Relaxed structures: Fe2TeSeS2

Biaxial strain was applied to Fe2TeSeS2 in the (100) plane. Positive strain is tensile. Indices refer to the conventional cell of the ordered crystal (Pm). The atoms and the rest of the lattice relaxed, so that the only stress is the imposed one.

Fe2TeSeS2 (Pm), +1% biaxial strain in the (100) plane, relaxed in r2SCAN (VASP):
{"group": "Pm", "cell": {"a": 4.802, "b": 3.599, "c": 5.795, "beta": 94.82}, "sites": [["Fe", "1a", 0.9951, 0, 0.0065], ["Fe", "1b", 0.5084, 0.5, 0.4934], ["S", "1b", 0.2694, 0.5, 0.1429], ["S", "1b", 0.7301, 0.5, 0.8611], ["Se", "1a", 0.7751, 0, 0.358], ["Te", "1a", 0.2219, 0, 0.6381]]}

Fe2TeSeS2 (Pm), +1% biaxial strain in the (100) plane, relaxed in PBEsol (GPAW):
{"group": "Pm", "cell": {"a": 4.733, "b": 3.569, "c": 5.737, "beta": 94.87}, "sites": [["Fe", "1a", 0.9943, 0, 0.0066], ["Fe", "1b", 0.5101, 0.5, 0.4938], ["S", "1b", 0.2661, 0.5, 0.1429], ["S", "1b", 0.7334, 0.5, 0.8604], ["Se", "1a", 0.7709, 0, 0.3553], ["Te", "1a", 0.2252, 0, 0.641]]}

Fe2TeSeS2 (Pm), +2% biaxial strain in the (100) plane, relaxed in r2SCAN (VASP):
{"group": "Pm", "cell": {"a": 4.776, "b": 3.635, "c": 5.852, "beta": 94.89}, "sites": [["Fe", "1a", 0.9957, 0, 0.0066], ["Fe", "1b", 0.5079, 0.5, 0.4928], ["S", "1b", 0.2686, 0.5, 0.1439], ["S", "1b", 0.7307, 0.5, 0.8608], ["Se", "1a", 0.7745, 0, 0.3577], ["Te", "1a", 0.2225, 0, 0.6382]]}

Fe2TeSeS2 (Pm), +2% biaxial strain in the (100) plane, relaxed in PBEsol (GPAW):
{"group": "Pm", "cell": {"a": 4.7, "b": 3.605, "c": 5.794, "beta": 94.94}, "sites": [["Fe", "1a", 0.9948, 0, 0.0066], ["Fe", "1b", 0.5098, 0.5, 0.4934], ["S", "1b", 0.2649, 0.5, 0.1441], ["S", "1b", 0.7344, 0.5, 0.8597], ["Se", "1a", 0.77, 0, 0.3549], ["Te", "1a", 0.2262, 0, 0.6413]]}

Fe2TeSeS2 (Pm), +3% biaxial strain in the (100) plane, relaxed in r2SCAN (VASP):
{"group": "Pm", "cell": {"a": 4.752, "b": 3.671, "c": 5.91, "beta": 94.99}, "sites": [["Fe", "1a", 0.9964, 0, 0.0067], ["Fe", "1b", 0.5074, 0.5, 0.4923], ["S", "1b", 0.2675, 0.5, 0.1451], ["S", "1b", 0.7316, 0.5, 0.8602], ["Se", "1a", 0.7739, 0, 0.3574], ["Te", "1a", 0.2232, 0, 0.6383]]}

Fe2TeSeS2 (Pm), +3% biaxial strain in the (100) plane, relaxed in PBEsol (GPAW):
{"group": "Pm", "cell": {"a": 4.67, "b": 3.64, "c": 5.851, "beta": 95.05}, "sites": [["Fe", "1a", 0.9953, 0, 0.0067], ["Fe", "1b", 0.5094, 0.5, 0.4929], ["S", "1b", 0.2633, 0.5, 0.1455], ["S", "1b", 0.7357, 0.5, 0.8589], ["Se", "1a", 0.769, 0, 0.3543], ["Te", "1a", 0.2272, 0, 0.6418]]}

Fe2TeSeS2 (Pm), +3% biaxial strain in the (100) plane, other dimensions held, relaxed in r2SCAN (VASP):
{"group": "Pm", "cell": {"a": 4.832, "b": 3.671, "c": 5.91, "beta": 94.92}, "sites": [["Fe", "1a", 0.9961, 0, 0.0065], ["Fe", "1b", 0.5072, 0.5, 0.4925], ["S", "1b", 0.266, 0.5, 0.1457], ["S", "1b", 0.7334, 0.5, 0.8592], ["Se", "1a", 0.7745, 0, 0.3585], ["Te", "1a", 0.2228, 0, 0.6375]]}

Fe2TeSeS2 (Pm), +3% biaxial strain in the (100) plane, other dimensions held, relaxed in PBEsol (GPAW):
{"group": "Pm", "cell": {"a": 4.77, "b": 3.64, "c": 5.851, "beta": 94.98}, "sites": [["Fe", "1a", 0.995, 0, 0.0065], ["Fe", "1b", 0.5092, 0.5, 0.4933], ["S", "1b", 0.261, 0.5, 0.1463], ["S", "1b", 0.7383, 0.5, 0.8575], ["Se", "1a", 0.7697, 0, 0.3557], ["Te", "1a", 0.2268, 0, 0.6407]]}
